Relaxed structures: Ga2PSb

One point defect at a time was put into Ga2PSb: P vacancy; Ga vacancy (next to 1 P and 3 Sb); Ga vacancy (next to 3 P and 1 Sb). The perfect cell has 36 atoms. Its lattice was held, and the atoms relaxed.

A neutral P vacancy in Ga2PSb (P3m1), 36-atom cell, relaxed in PBEsol (Quantum ESPRESSO):
{"group": "R3m", "cell": {"a": 12.202, "c": 20.208}, "sites": [["Ga", "3a", 0, 0, 0.2835], ["Ga", "3a", 0, 0, 0.5034], ["Ga", "3a", 0, 0, 0.8399], ["Ga", "9b", 0.1061, 0.553, 0.9822], ["Ga", "9b", 0.11, 0.2199, 0.995], ["Ga", "9b", 0.1109, 0.5554, 0.3215], ["Ga", "18c", 0.0028, 0.3396, 0.8383], ["P", "3a", 0, 0, 0.6202], ["P", "3a", 0, 0, 0.9557], ["P", "18c", 0.004, 0.3345, 0.622], ["Sb", "9b", 0.0916, 0.1832, 0.1286], ["Sb", "9b", 0.1102, 0.5551, 0.1158], ["Sb", "9b", 0.1105, 0.5552, 0.4529]]}

A neutral Ga vacancy (next to 1 P and 3 Sb) in Ga2PSb (P3m1), 36-atom cell, relaxed in PBEsol (Quantum ESPRESSO):
{"group": "R3m", "cell": {"a": 12.202, "c": 20.208}, "sites": [["Ga", "3a", 0, 0, 0.5089], ["Ga", "3a", 0, 0, 0.8415], ["Ga", "9b", 0.1062, 0.2124, 0.3247], ["Ga", "9b", 0.1098, 0.5549, 0.3249], ["Ga", "9b", 0.1107, 0.2213, 0.9957], ["Ga", "18c", 0.0033, 0.3267, 0.1748], ["P", "3a", 0, 0, 0.2798], ["P", "3a", 0, 0, 0.6254], ["P", "3a", 0, 0, 0.957], ["P", "18c", 0.0022, 0.335, 0.9587], ["Sb", "9b", 0.09, 0.18, 0.1272], ["Sb", "9b", 0.1089, 0.5544, 0.4562], ["Sb", "9b", 0.1108, 0.5554, 0.1233]]}

A neutral Ga vacancy (next to 3 P and 1 Sb) in Ga2PSb (P3m1), 36-atom cell, relaxed in PBEsol (Quantum ESPRESSO):
{"group": "R3m", "cell": {"a": 12.202, "c": 20.208}, "sites": [["Ga", "3a", 0, 0, 0.1032], ["Ga", "3a", 0, 0, 0.4381], ["Ga", "9b", 0.204, 0.102, 0.9525], ["Ga", "9b", 0.2208, 0.4415, 0.2937], ["Ga", "9b", 0.2213, 0.4425, 0.9535], ["Ga", "18c", 0.0005, 0.3386, 0.1013], ["P", "9b", 0.2176, 0.1088, 0.7413], ["P", "9b", 0.2219, 0.111, 0.4031], ["P", "9b", 0.2221, 0.4442, 0.736], ["Sb", "3a", 0, 0, 0.2343], ["Sb", "3a", 0, 0, 0.5705], ["Sb", "3a", 0, 0, 0.8757], ["Sb", "18c", 0.0006, 0.3369, 0.2339]]}
